Relaxed structures: Ge7S2SeTe4

Biaxial strain was applied to Ge7S2SeTe4 in the (0001) plane. Positive strain is tensile. Indices refer to the conventional cell of the ordered crystal (R3m). The atoms and the rest of the lattice relaxed, so that the only stress is the imposed one.

Ge7S2SeTe4 (R3m), relaxed in PBEsol (VASP):
{"group": "R3m", "cell": {"a": 4.023, "c": 70.39}, "sites": [["Ge", "3a", 0, 0, 0.1442], ["Ge", "3a", 0, 0, 0.2785], ["Ge", "3a", 0, 0, 0.4319], ["Ge", "3a", 0, 0, 0.5706], ["Ge", "3a", 0, 0, 0.714], ["Ge", "3a", 0, 0, 0.8524], ["Ge", "3a", 0, 0, 0.9962], ["S", "3a", 0, 0, 0.5023], ["S", "3a", 0, 0, 0.9287], ["Se", "3a", 0, 0, 0.7916], ["Te", "3a", 0, 0, 0.0761], ["Te", "3a", 0, 0, 0.2148], ["Te", "3a", 0, 0, 0.3583], ["Te", "3a", 0, 0, 0.6405]]}

Ge7S2SeTe4 (R3m), -0.8% biaxial strain in the (0001) plane, relaxed in r2SCAN (VASP):
{"group": "R3m", "cell": {"a": 4.005, "c": 75.96}, "sites": [["Ge", "3a", 0, 0, 0.1429], ["Ge", "3a", 0, 0, 0.2785], ["Ge", "3a", 0, 0, 0.43], ["Ge", "3a", 0, 0, 0.5692], ["Ge", "3a", 0, 0, 0.7124], ["Ge", "3a", 0, 0, 0.8519], ["Ge", "3a", 0, 0, 0.9951], ["S", "3a", 0, 0, 0.5039], ["S", "3a", 0, 0, 0.9306], ["Se", "3a", 0, 0, 0.7925], ["Te", "3a", 0, 0, 0.0766], ["Te", "3a", 0, 0, 0.2157], ["Te", "3a", 0, 0, 0.3591], ["Te", "3a", 0, 0, 0.6418]]}

Ge7S2SeTe4 (R3m), -0.8% biaxial strain in the (0001) plane, relaxed in PBEsol (VASP):
{"group": "R3m", "cell": {"a": 3.992, "c": 70.965}, "sites": [["Ge", "3a", 0, 0, 0.1442], ["Ge", "3a", 0, 0, 0.2785], ["Ge", "3a", 0, 0, 0.4319], ["Ge", "3a", 0, 0, 0.5705], ["Ge", "3a", 0, 0, 0.7139], ["Ge", "3a", 0, 0, 0.8524], ["Ge", "3a", 0, 0, 0.9962], ["S", "3a", 0, 0, 0.5024], ["S", "3a", 0, 0, 0.9287], ["Se", "3a", 0, 0, 0.7916], ["Te", "3a", 0, 0, 0.0761], ["Te", "3a", 0, 0, 0.2148], ["Te", "3a", 0, 0, 0.3583], ["Te", "3a", 0, 0, 0.6405]]}

Ge7S2SeTe4 (R3m), +0.8% biaxial strain in the (0001) plane, relaxed in r2SCAN (VASP):
{"group": "R3m", "cell": {"a": 4.069, "c": 74.248}, "sites": [["Ge", "3a", 0, 0, 0.1428], ["Ge", "3a", 0, 0, 0.2784], ["Ge", "3a", 0, 0, 0.4301], ["Ge", "3a", 0, 0, 0.5693], ["Ge", "3a", 0, 0, 0.7126], ["Ge", "3a", 0, 0, 0.8518], ["Ge", "3a", 0, 0, 0.9954], ["S", "3a", 0, 0, 0.5037], ["S", "3a", 0, 0, 0.9304], ["Se", "3a", 0, 0, 0.7923], ["Te", "3a", 0, 0, 0.0765], ["Te", "3a", 0, 0, 0.2156], ["Te", "3a", 0, 0, 0.3591], ["Te", "3a", 0, 0, 0.6419]]}

Ge7S2SeTe4 (R3m), +0.8% biaxial strain in the (0001) plane, relaxed in PBEsol (VASP):
{"group": "R3m", "cell": {"a": 4.056, "c": 69.814}, "sites": [["Ge", "3a", 0, 0, 0.1442], ["Ge", "3a", 0, 0, 0.2785], ["Ge", "3a", 0, 0, 0.432], ["Ge", "3a", 0, 0, 0.5706], ["Ge", "3a", 0, 0, 0.7141], ["Ge", "3a", 0, 0, 0.8523], ["Ge", "3a", 0, 0, 0.9963], ["S", "3a", 0, 0, 0.5022], ["S", "3a", 0, 0, 0.9286], ["Se", "3a", 0, 0, 0.7915], ["Te", "3a", 0, 0, 0.0761], ["Te", "3a", 0, 0, 0.2147], ["Te", "3a", 0, 0, 0.3583], ["Te", "3a", 0, 0, 0.6405]]}

Ge7S2SeTe4 (R3m), +1.6% biaxial strain in the (0001) plane, relaxed in r2SCAN (VASP):
{"group": "R3m", "cell": {"a": 4.102, "c": 73.55}, "sites": [["Ge", "3a", 0, 0, 0.0045], ["Ge", "3a", 0, 0, 0.1483], ["Ge", "3a", 0, 0, 0.2873], ["Ge", "3a", 0, 0, 0.4306], ["Ge", "3a", 0, 0, 0.5698], ["Ge", "3a", 0, 0, 0.7216], ["Ge", "3a", 0, 0, 0.8573], ["S", "3a", 0, 0, 0.0696], ["S", "3a", 0, 0, 0.4964], ["Se", "3a", 0, 0, 0.2078], ["Te", "3a", 0, 0, 0.3581], ["Te", "3a", 0, 0, 0.6409], ["Te", "3a", 0, 0, 0.7844], ["Te", "3a", 0, 0, 0.9235]]}

Ge7S2SeTe4 (R3m), +1.6% biaxial strain in the (0001) plane, relaxed in PBEsol (VASP):
{"group": "R3m", "cell": {"a": 4.088, "c": 69.255}, "sites": [["Ge", "3a", 0, 0, 0.1442], ["Ge", "3a", 0, 0, 0.2784], ["Ge", "3a", 0, 0, 0.4321], ["Ge", "3a", 0, 0, 0.5707], ["Ge", "3a", 0, 0, 0.7141], ["Ge", "3a", 0, 0, 0.8523], ["Ge", "3a", 0, 0, 0.9963], ["S", "3a", 0, 0, 0.5022], ["S", "3a", 0, 0, 0.9285], ["Se", "3a", 0, 0, 0.7915], ["Te", "3a", 0, 0, 0.0761], ["Te", "3a", 0, 0, 0.2147], ["Te", "3a", 0, 0, 0.3583], ["Te", "3a", 0, 0, 0.6405]]}

Ge7S2SeTe4 (R3m), +1.6% biaxial strain in the (0001) plane, other dimensions held, relaxed in r2SCAN (VASP):
{"group": "R3m", "cell": {"a": 4.102, "c": 75.04}, "sites": [["Ge", "3a", 0, 0, 0.0048], ["Ge", "3a", 0, 0, 0.1484], ["Ge", "3a", 0, 0, 0.2875], ["Ge", "3a", 0, 0, 0.4309], ["Ge", "3a", 0, 0, 0.57], ["Ge", "3a", 0, 0, 0.7218], ["Ge", "3a", 0, 0, 0.8574], ["S", "3a", 0, 0, 0.0694], ["S", "3a", 0, 0, 0.4961], ["Se", "3a", 0, 0, 0.2075], ["Te", "3a", 0, 0, 0.358], ["Te", "3a", 0, 0, 0.6407], ["Te", "3a", 0, 0, 0.7842], ["Te", "3a", 0, 0, 0.9233]]}

Ge7S2SeTe4 (R3m), +1.6% biaxial strain in the (0001) plane, other dimensions held, relaxed in PBEsol (VASP):
{"group": "R3m", "cell": {"a": 4.088, "c": 70.372}, "sites": [["Ge", "3a", 0, 0, 0.1439], ["Ge", "3a", 0, 0, 0.2784], ["Ge", "3a", 0, 0, 0.4317], ["Ge", "3a", 0, 0, 0.5705], ["Ge", "3a", 0, 0, 0.7138], ["Ge", "3a", 0, 0, 0.8522], ["Ge", "3a", 0, 0, 0.9961], ["S", "3a", 0, 0, 0.5025], ["S", "3a", 0, 0, 0.9289], ["Se", "3a", 0, 0, 0.7917], ["Te", "3a", 0, 0, 0.0762], ["Te", "3a", 0, 0, 0.2149], ["Te", "3a", 0, 0, 0.3585], ["Te", "3a", 0, 0, 0.6408]]}
